Relaxed structures: CsLiTeCl6

Films of CsLiTeCl6 with (11-20) faces were cut to different thicknesses. Each has the bulk's composition, and bare surfaces. Indices refer to the conventional cell of the ordered crystal (P312). The in-plane lattice was held at the bulk's, and all atoms relaxed.

The (11-20) surface of CsLiTeCl6 (P312), 6.6 Å film, relaxed in r2SCAN:
18
Lattice="7.8841 0 0 0 11.5258 0 0 0 18.7634" pbc="T T F"
Cl 5.947 3.284 6.555
Cl 5.494 7.772 7.201
Cl 6.134 11.185 7.241
Te 4.166 9.753 7.68
Li 4.989 1.868 7.902
Cl 2.933 0.452 8.138
Cs 7.592 5.277 8.435
Cl 2.168 8.296 8.478
Cl 3.116 3.977 8.824
Cl 4.768 9.74 9.939
Cl 5.716 2.533 10.285
Cs 0.292 11.04 10.329
Cl 4.951 6.215 10.625
Li 2.895 7.631 10.861
Te 3.718 3.991 11.083
Cl 1.751 5.422 11.522
Cl 2.39 2.009 11.562
Cl 1.937 9.047 12.208

The (11-20) surface of CsLiTeCl6 (P312), 6.6 Å film, relaxed in PBEsol:
18
Lattice="7.7303 0 0 0 11.4568 0 0 0 18.7634" pbc="T T F"
Cl 5.813 3.25 6.561
Cl 5.443 7.745 7.179
Cl 6.058 11.166 7.316
Te 4.106 9.705 7.722
Li 4.876 1.862 7.945
Cl 2.848 0.438 8.179
Cs 7.422 5.22 8.389
Cl 2.114 8.25 8.47
Cl 3.039 3.918 8.77
Cl 4.691 9.647 9.993
Cl 5.617 2.522 10.293
Cs 0.308 10.949 10.374
Cl 4.883 6.166 10.584
Li 2.854 7.59 10.819
Te 3.624 3.977 11.041
Cl 1.672 5.438 11.447
Cl 2.287 2.017 11.584
Cl 1.918 8.979 12.202

The (11-20) surface of CsLiTeCl6 (P312), 9.9 Å film, relaxed in r2SCAN:
27
Lattice="7.8841 0 0 0 11.5258 0 0 0 22.0707" pbc="T T F"
Cl 4.999 3.25 6.136
Cl 4.989 7.719 6.829
Cl 5.456 11.192 6.754
Cs 7.394 4.998 7.329
Te 3.839 9.681 7.716
Li 4.112 2.163 7.822
Cl 2.673 0.252 8.68
Cl 2.498 3.855 8.943
Cl 2.264 8.208 9.191
Cl 5.186 9.593 9.664
Cl 5.541 2.315 9.846
Cl 5.365 5.864 10.099
Cs 0 0.031 11.035
Te 3.942 3.986 11.035
Li 3.942 7.638 11.035
Cl 2.519 5.864 11.972
Cl 2.344 2.315 12.225
Cl 2.698 9.593 12.406
Cl 5.62 8.208 12.88
Cl 5.386 3.855 13.128
Cl 5.211 0.252 13.391
Li 3.772 2.163 14.249
Te 4.045 9.681 14.355
Cs 0.49 4.998 14.742
Cl 2.895 7.719 15.242
Cl 2.428 11.192 15.317
Cl 2.885 3.25 15.935

The (11-20) surface of CsLiTeCl6 (P312), 9.9 Å film, relaxed in PBEsol:
27
Lattice="7.7303 0 0 0 11.4568 0 0 0 22.0707" pbc="T T F"
Cl 4.926 3.208 6.148
Cl 4.993 7.738 6.81
Cl 5.374 11.238 6.858
Cs 7.218 4.948 7.371
Li 4.07 2.076 7.818
Te 3.8 9.639 7.774
Cl 2.59 0.233 8.735
Cl 2.443 3.793 8.941
Cl 2.241 8.13 9.181
Cl 5.147 9.51 9.73
Cl 5.461 2.307 9.846
Cl 5.297 5.833 10.122
Cs 0 0.09 11.035
Te 3.865 3.954 11.035
Li 3.865 7.588 11.035
Cl 2.433 5.833 11.949
Cl 2.27 2.307 12.225
Cl 2.584 9.51 12.341
Cl 5.489 8.13 12.89
Cl 5.287 3.793 13.13
Cl 5.141 0.233 13.336
Li 3.661 2.076 14.253
Te 3.93 9.639 14.297
Cs 0.513 4.948 14.699
Cl 2.356 11.238 15.212
Cl 2.738 7.738 15.261
Cl 2.805 3.208 15.923
